Relaxed structures: Mo4S3Te5

Biaxial strain was applied to Mo4S3Te5 in the (001) plane. Positive strain is tensile. Indices refer to the conventional cell of the ordered crystal (Pm). The atoms and the rest of the lattice relaxed, so that the only stress is the imposed one.

Mo4S3Te5 (Pm), -1.5% biaxial strain in the (001) plane, relaxed in PBE+D3(BJ) (VASP):
{"group": "Pm", "cell": {"a": 5.989, "b": 3.287, "c": 13.07, "beta": 91.88}, "sites": [["Mo", "1a", 0.2265, 0, 0.9984], ["Mo", "1a", 0.6607, 0, 0.4846], ["Mo", "1b", 0.2781, 0.5, 0.4713], ["Mo", "1b", 0.8363, 0.5, 0.0087], ["S", "1a", 0.3815, 0, 0.3493], ["S", "1a", 0.6007, 0, 0.9169], ["S", "1b", 0.8843, 0.5, 0.3912], ["Te", "1a", 0.0481, 0, 0.6024], ["Te", "1a", 0.9638, 0, 0.1633], ["Te", "1b", 0.0994, 0.5, 0.8438], ["Te", "1b", 0.4663, 0.5, 0.1304], ["Te", "1b", 0.5545, 0.5, 0.6399]]}

Mo4S3Te5 (Pm), +1.5% biaxial strain in the (001) plane, relaxed in PBE+D3(BJ) (VASP):
{"group": "Pm", "cell": {"a": 6.172, "b": 3.387, "c": 12.595, "beta": 91.71}, "sites": [["Mo", "1a", 0.2238, 0, 0.9948], ["Mo", "1a", 0.6628, 0, 0.4874], ["Mo", "1b", 0.284, 0.5, 0.4741], ["Mo", "1b", 0.8318, 0.5, 0.005], ["S", "1a", 0.3868, 0, 0.35], ["S", "1a", 0.5977, 0, 0.9167], ["S", "1b", 0.8876, 0.5, 0.3961], ["Te", "1a", 0.0504, 0, 0.6026], ["Te", "1a", 0.9602, 0, 0.1621], ["Te", "1b", 0.0968, 0.5, 0.8383], ["Te", "1b", 0.4622, 0.5, 0.1269], ["Te", "1b", 0.5558, 0.5, 0.6461]]}

Mo4S3Te5 (Pm), +3% biaxial strain in the (001) plane, relaxed in PBE+D3(BJ) (VASP):
{"group": "Pm", "cell": {"a": 6.263, "b": 3.437, "c": 12.435, "beta": 91.67}, "sites": [["Mo", "1a", 0.2246, 0, 0.994], ["Mo", "1a", 0.6626, 0, 0.4882], ["Mo", "1b", 0.2851, 0.5, 0.475], ["Mo", "1b", 0.8306, 0.5, 0.0038], ["S", "1a", 0.3872, 0, 0.3507], ["S", "1a", 0.598, 0, 0.9168], ["S", "1b", 0.8866, 0.5, 0.3975], ["Te", "1a", 0.0501, 0, 0.6023], ["Te", "1a", 0.96, 0, 0.1613], ["Te", "1b", 0.0974, 0.5, 0.8374], ["Te", "1b", 0.462, 0.5, 0.1257], ["Te", "1b", 0.5556, 0.5, 0.6475]]}

Mo4S3Te5 (Pm), +3% biaxial strain in the (001) plane, other dimensions held, relaxed in PBE+D3(BJ) (VASP):
{"group": "Pm", "cell": {"a": 6.263, "b": 3.437, "c": 12.806, "beta": 91.98}, "sites": [["Mo", "1a", 0.2202, 0, 0.9957], ["Mo", "1a", 0.6666, 0, 0.4863], ["Mo", "1b", 0.2879, 0.5, 0.4737], ["Mo", "1b", 0.8277, 0.5, 0.0056], ["S", "1a", 0.3884, 0, 0.3525], ["S", "1a", 0.5943, 0, 0.9213], ["S", "1b", 0.8889, 0.5, 0.398], ["Te", "1a", 0.0554, 0, 0.5998], ["Te", "1a", 0.9586, 0, 0.1591], ["Te", "1b", 0.0921, 0.5, 0.8423], ["Te", "1b", 0.4594, 0.5, 0.1246], ["Te", "1b", 0.5606, 0.5, 0.6411]]}
